Relaxed structures: Ga4Al4P3As5

In Ga4Al4P3As5, one P atom in 6 (next to 2 Al and 2 Ga) was replaced by Si, S or Ge. All runs used one cell of 32 atoms, in which the atoms and the lattice relaxed.

Si substituting for P (next to 2 Al and 2 Ga) in Ga4Al4P3As5 (Pm), 1 in 6, relaxed in PBEsol:
32
Lattice="-6.7997 -3.9508 0.0042 6.7997 -3.9508 -0.0042 -0.0079 -3.9508 13.0551" pbc="T T T"
Ga 5.57 -3.955 0.008
Ga -1.23 -3.947 0.012
As -4.521 -5.926 2.441
As 2.298 -5.926 2.414
As -1.155 -7.926 2.464
As -1.155 -3.927 2.464
Al 1.142 -7.893 3.262
Al 1.142 -3.959 3.262
Ga -2.252 -5.926 3.351
Ga 4.533 -5.926 3.399
As 1.129 -7.901 5.705
P -2.258 -5.926 5.728
As 1.129 -3.951 5.705
P 4.542 -5.926 5.768
Ga -4.487 -5.926 6.525
Ga 2.3 -5.926 6.526
Ga -1.176 -7.887 6.559
Ga -1.176 -3.965 6.559
P -1.155 -7.884 8.934
P -1.155 -3.969 8.934
As -4.52 -5.926 8.972
As 2.278 -5.926 8.954
Al 1.075 -7.897 9.741
Al 4.604 -5.926 9.743
Al 1.075 -3.955 9.741
Al -2.213 -5.926 9.812
Si -2.231 -9.877 12.167
As -5.711 -7.902 12.213
As 1.089 -7.901 12.209
P -2.241 -5.926 12.214
Al 2.314 -9.877 12.998
Al 2.282 -5.926 13.046

S substituting for P (next to 2 Al and 2 Ga) in Ga4Al4P3As5 (Pm), 1 in 6, relaxed in PBEsol:
32
Lattice="-6.8484 -3.9641 -0.0045 6.8484 -3.9641 0.0045 0.0084 -3.9641 12.8988" pbc="T T T"
As -1.159 -7.93 2.441
As -4.51 -5.946 2.379
As 2.322 -5.946 2.423
As -1.159 -3.963 2.441
Al 1.157 -7.935 3.199
Al 1.157 -3.957 3.199
Ga -2.263 -5.946 3.334
Ga 4.581 -5.946 3.341
As 1.128 -7.932 5.646
As 1.128 -3.96 5.646
P -2.262 -5.946 5.708
P 4.574 -5.946 5.711
Ga -4.517 -5.946 6.407
Ga 2.324 -5.946 6.415
Ga -1.19 -7.936 6.488
Ga -1.19 -3.956 6.488
As -4.55 -5.946 8.846
P -1.17 -7.937 8.89
As 2.278 -5.946 8.865
P -1.17 -3.956 8.89
Al 1.091 -7.938 9.606
Al 1.091 -3.954 9.606
Al -2.244 -5.946 9.661
Al 4.583 -5.946 9.657
S -2.277 -9.91 12.041
P -2.298 -5.946 12.036
As -5.688 -7.918 12.051
As 1.16 -7.938 12.055
Al 2.334 -5.946 12.833
Al 2.346 -9.91 12.881
Ga 5.701 -8.028 12.897
Ga -1.148 -7.828 12.893

Ge substituting for P (next to 2 Al and 2 Ga) in Ga4Al4P3As5 (Pm), 1 in 6, relaxed in PBEsol:
32
Lattice="-6.8029 -3.9547 0.0056 6.8029 -3.9547 -0.0056 -0.0106 -3.9547 13.0686" pbc="T T T"
Ga 5.583 -3.977 0.021
Ga -1.22 -3.932 0.026
Al 2.273 -1.977 0.005
As 2.298 -5.932 2.421
As -1.157 -7.935 2.475
As -4.528 -5.932 2.453
As -1.157 -3.929 2.475
Al 1.141 -7.9 3.268
Al 1.141 -3.964 3.268
Ga -2.255 -5.932 3.351
Ga 4.533 -5.932 3.407
As 1.13 -7.909 5.712
P -2.261 -5.932 5.731
As 1.13 -3.955 5.712
P 4.543 -5.932 5.778
Ga -4.49 -5.932 6.532
Ga 2.298 -5.932 6.53
Ga -1.176 -7.892 6.561
Ga -1.176 -3.972 6.561
P -1.154 -7.887 8.938
P -1.154 -3.977 8.938
As -4.524 -5.932 8.983
As 2.273 -5.932 8.959
Al 1.075 -7.905 9.749
Al 4.607 -5.932 9.718
Al 1.075 -3.959 9.749
Al -2.217 -5.932 9.821
Ge -2.241 -9.887 12.16
As -5.714 -7.908 12.226
As 1.089 -7.911 12.221
P -2.248 -5.932 12.226
Al 2.313 -9.887 13.018
